Relaxed structures: InGa3N4

In InGa3N4, every N atom was replaced by P or As. Each began in the structure of InGa3N4, and the atoms and the lattice relaxed within its symmetry.

InGa3P4 (P3m1), relaxed in PBE:
{"group": "P3m1", "cell": {"a": 3.96, "c": 13.091}, "sites": [["Ga", "1a", 0, 0, 0.7504], ["Ga", "1c", "2/3", "1/3", 0.5077], ["Ga", "1c", "2/3", "1/3", 0.9928], ["In", "1a", 0, 0, 0.2518], ["P", "1a", 0, 0, 0.4483], ["P", "1a", 0, 0, 0.9335], ["P", "1c", "2/3", "1/3", 0.1746], ["P", "1c", "2/3", "1/3", 0.6909]]}

InGa3As4 (P3m1), relaxed in PBE:
{"group": "P3m1", "cell": {"a": 4.127, "c": 13.647}, "sites": [["As", "1a", 0, 0, 0.4476], ["As", "1a", 0, 0, 0.9338], ["As", "1c", "2/3", "1/3", 0.1754], ["As", "1c", "2/3", "1/3", 0.6906], ["Ga", "1a", 0, 0, 0.7504], ["Ga", "1c", "2/3", "1/3", 0.5072], ["Ga", "1c", "2/3", "1/3", 0.9932], ["In", "1a", 0, 0, 0.2518]]}
